Orthorhombic TiTaNb2N4 from first principles

This crystal was built from HfTaNb2N4 (Pmm2; itself made from NbN by substitution) by replacing Hf by Ti.

The geometry is from r2SCAN (VASP, 520 eV cutoff) under symmetry constraints. Values from PBEsol (VASP) and the machine-learned potential MACE-MPA-0 follow a separate relaxation.

Computing times, on virtual CPUs of a shared server
Method | k-points | One run
r2SCAN (VASP) | 13×7×8 | 5.2 min on 2 CPUs
PBEsol (VASP) | 13×7×8 | 3.7 min on 1 CPU
MACE-MPA-0 | n/a | under 1 s on 1 CPU
One run is the wall time to compute the 8-atom cell from scratch, at fixed geometry with those k-points, plus any analysis of its bands, orbitals and charges, which differs between methods.

The density of states is a broadened average over interpolated bands, and can be 20% or more from the value at the Fermi level itself.

The crystal is orthorhombic (Pmm2). Its primitive cell in fractional coordinates:
a, b, c = 2.96, 5.477, 5.123 Å; α, β, γ = 90°, 90°, 90°
N 0 0.2475 0.0002
N 0 0.7525 0.0002
N 0.5 0.248 0.4999
N 0.5 0.752 0.4999
Nb 0.5 0.5 0.1685
Nb 0 0.5 0.6658
Ti 0 0 0.3356
Ta 0.5 0 0.83

Property | r2SCAN | PBEsol | MACE-MPA-0
Formation energy (eV/atom) | −1.458 | −1.474 | −1.271
Volume per atom (Å³) | 10.38 | 10.17 | 10.47
Bulk modulus (GPa) | n/a | n/a | 315
Density of states at E_F (states/eV per atom) | 0.37 | 0.36 | n/a

It has no band gap in r2SCAN, and the states at the Fermi level are mainly Ti d, Nb d and Ta d.

At 0 K, MACE-MPA-0 finds no imaginary vibration in a supercell of 64 atoms.